Relaxed structures: BaVAsO6

Films of BaVAsO6 with (11-20) faces were cut to different thicknesses. Each has the bulk's composition, and bare surfaces. Indices refer to the conventional cell of the ordered crystal (P312). The in-plane lattice was held at the bulk's, and all atoms relaxed.

BaVAsO6 (P312), relaxed in PBEsol:
{"group": "P312", "cell": {"a": 4.987, "c": 5.689}, "sites": [["As", "1f", "2/3", "1/3", 0.5], ["Ba", "1a", 0, 0, 0], ["O", "6l", 0.398, 0.0042, 0.6857], ["V", "1d", "1/3", "2/3", 0.5]]}

The (11-20) surface of BaVAsO6 (P312), 5.0 Å film, relaxed in HSE06:
18
Lattice="5.7437 0 0 0 8.5988 0 0 0 17.4989" pbc="T T F"
O 3.944 2.38 6.348
O 3.518 6.015 6.596
O 4.699 8.477 7.374
V 3.587 1.47 7.605
As 3.459 7.311 7.587
O 2.28 8.553 7.606
Ba 5.303 4.347 7.798
O 2.035 2.45 8.298
O 1.176 6.291 8.667
O 4.568 1.992 8.832
O 3.709 6.749 9.201
Ba 0.44 0.047 9.701
As 2.285 3.011 9.912
O 3.464 4.254 9.893
V 2.157 5.77 9.894
O 1.044 4.177 10.125
O 2.226 1.715 10.903
O 1.8 6.68 11.151

The (11-20) surface of BaVAsO6 (P312), 5.0 Å film, relaxed in PBEsol:
18
Lattice="5.6888 0 0 0 8.637 0 0 0 17.4989" pbc="T T F"
O 3.943 2.428 6.393
O 3.524 6.045 6.556
O 4.68 8.539 7.378
V 3.558 1.473 7.638
As 3.441 7.333 7.575
O 2.245 8.589 7.617
Ba 5.231 4.354 7.834
O 1.969 2.427 8.3
O 1.176 6.315 8.592
O 4.513 1.996 8.907
O 3.72 6.745 9.199
Ba 0.458 0.036 9.665
As 2.248 3.015 9.924
O 3.444 4.27 9.882
V 2.131 5.792 9.861
O 1.009 4.22 10.121
O 2.165 1.727 10.942
O 1.746 6.746 11.106

The (11-20) surface of BaVAsO6 (P312), 5.0 Å film, relaxed in r2SCAN:
18
Lattice="5.7502 0 0 0 8.6315 0 0 0 17.4989" pbc="T T F"
O 3.958 2.396 6.342
O 3.513 6.04 6.592
O 4.71 8.508 7.372
V 3.592 1.474 7.61
As 3.463 7.337 7.588
O 2.276 8.585 7.619
Ba 5.313 4.358 7.789
O 2.027 2.457 8.29
O 1.173 6.318 8.648
O 4.577 2.002 8.85
O 3.723 6.772 9.209
Ba 0.437 0.043 9.71
As 2.287 3.021 9.911
O 3.474 4.269 9.88
V 2.158 5.79 9.889
O 1.041 4.193 10.127
O 2.237 1.724 10.907
O 1.792 6.711 11.156

The (11-20) surface of BaVAsO6 (P312), 7.5 Å film, relaxed in HSE06:
27
Lattice="5.7437 0 0 0 8.5988 0 0 0 19.9922" pbc="T T F"
O 3.495 6.125 6.383
O 3.938 2.465 6.524
O 4.367 8.571 7.285
Ba 5.58 4.532 7.499
V 3.371 1.418 7.598
As 3.145 7.211 7.569
O 2.03 8.551 7.606
O 2.034 2.583 8.422
O 1.872 6.143 8.547
O 4.104 6.734 8.983
O 4.093 1.699 9.213
O 3.924 4.247 9.499
As 2.872 2.841 9.996
V 2.872 5.69 9.996
Ba 0 8.491 9.996
O 1.82 4.247 10.493
O 1.651 1.699 10.779
O 1.639 6.734 11.01
O 3.872 6.143 11.445
O 3.71 2.583 11.57
V 2.373 1.418 12.394
As 2.598 7.211 12.423
O 3.713 8.551 12.386
Ba 0.163 4.532 12.494
O 1.377 8.571 12.708
O 1.805 2.465 13.468
O 2.249 6.125 13.609

The (11-20) surface of BaVAsO6 (P312), 7.5 Å film, relaxed in PBEsol:
27
Lattice="5.6888 0 0 0 8.637 0 0 0 19.9922" pbc="T T F"
O 3.384 6.142 6.344
O 3.996 2.515 6.552
O 4.336 8.601 7.24
Ba 5.554 4.522 7.537
As 3.078 7.242 7.546
V 3.389 1.432 7.608
O 1.989 8.626 7.648
O 2.017 2.606 8.399
O 1.8 6.181 8.558
O 4.082 6.741 8.952
O 4.097 1.692 9.232
O 3.914 4.269 9.504
As 2.844 2.855 9.996
V 2.844 5.727 9.996
Ba 0 8.474 9.996
O 1.775 4.269 10.488
O 1.592 1.692 10.76
O 1.607 6.741 11.04
O 3.889 6.181 11.434
O 3.672 2.606 11.593
O 3.7 8.626 12.345
V 2.3 1.432 12.384
As 2.611 7.242 12.446
Ba 0.135 4.522 12.456
O 1.352 8.601 12.752
O 1.692 2.515 13.44
O 2.305 6.142 13.648

The (11-20) surface of BaVAsO6 (P312), 7.5 Å film, relaxed in r2SCAN:
27
Lattice="5.7502 0 0 0 8.6315 0 0 0 19.9922" pbc="T T F"
O 3.367 6.15 6.347
O 3.978 2.505 6.536
O 4.337 8.591 7.23
Ba 5.627 4.516 7.516
As 3.091 7.24 7.55
V 3.386 1.43 7.599
O 1.999 8.608 7.652
O 2.029 2.608 8.415
O 1.821 6.182 8.572
O 4.098 6.746 8.938
O 4.105 1.692 9.222
O 3.936 4.259 9.492
As 2.875 2.855 9.996
V 2.875 5.719 9.996
Ba 0 8.476 9.996
O 1.814 4.259 10.5
O 1.645 1.692 10.77
O 1.653 6.746 11.054
O 3.929 6.182 11.421
O 3.721 2.608 11.577
O 3.751 8.608 12.34
V 2.365 1.43 12.393
As 2.659 7.24 12.443
Ba 0.123 4.516 12.476
O 1.413 8.591 12.762
O 1.772 2.505 13.456
O 2.383 6.15 13.645

The (11-20) surface of BaVAsO6 (P312), 10.0 Å film, relaxed in HSE06:
36
Lattice="5.7437 0 0 0 8.5988 0 0 0 22.4854" pbc="T T F"
O 3.436 6.077 6.258
O 3.449 2.572 6.352
O 4.59 8.583 7.03
As 3.408 7.372 7.259
Ba 5.228 4.421 7.479
O 2.178 8.526 7.454
V 3.489 1.521 7.556
O 4.748 2.04 8.486
O 2.139 2.108 8.781
O 1.37 6.057 8.821
O 3.841 6.765 8.828
O 3.436 4.226 9.329
Ba 0.324 8.582 9.642
V 2.584 5.714 9.868
As 2.531 2.897 10.277
O 1.596 4.257 10.782
O 1.727 1.671 11.236
O 4.017 5.97 11.249
O 1.827 6.899 11.185
O 3.917 2.599 11.301
O 4.148 8.557 11.704
As 3.213 7.197 12.208
V 3.16 1.415 12.617
Ba 5.419 4.283 12.844
O 2.307 8.525 13.157
O 4.374 1.758 13.665
O 1.902 2.466 13.658
O 3.605 6.407 13.704
O 0.996 6.339 14
V 2.254 5.821 14.93
Ba 0.516 0.122 15.006
O 3.566 4.226 15.031
As 2.335 3.073 15.226
O 1.154 4.283 15.455
O 2.295 6.871 16.133
O 2.308 1.777 16.227

The (11-20) surface of BaVAsO6 (P312), 10.0 Å film, relaxed in PBEsol:
36
Lattice="5.6888 0 0 0 8.637 0 0 0 22.4854" pbc="T T F"
O 3.492 6.078 6.311
O 3.56 2.593 6.367
O 4.626 8.624 7.094
As 3.428 7.391 7.306
O 2.189 8.57 7.477
V 3.503 1.523 7.582
Ba 5.258 4.407 7.576
O 4.716 2.043 8.601
O 2.076 2.155 8.71
O 1.365 6.134 8.79
O 3.861 6.796 8.904
O 3.438 4.251 9.333
Ba 0.348 8.6 9.613
V 2.56 5.751 9.892
As 2.507 2.915 10.24
O 1.534 4.274 10.751
O 1.719 1.643 11.187
O 1.787 6.939 11.18
O 3.902 2.621 11.305
O 3.97 5.961 11.299
O 4.155 8.592 11.735
As 3.182 7.234 12.245
V 3.129 1.433 12.594
Ba 5.341 4.282 12.872
O 2.251 8.57 13.152
O 1.827 2.478 13.581
O 4.324 1.816 13.695
O 3.613 6.474 13.775
O 0.973 6.362 13.885
Ba 0.431 0.089 14.909
V 2.186 5.841 14.904
O 3.5 4.252 15.008
As 2.26 3.073 15.179
O 1.063 4.305 15.391
O 2.129 6.911 16.118
O 2.197 1.759 16.174
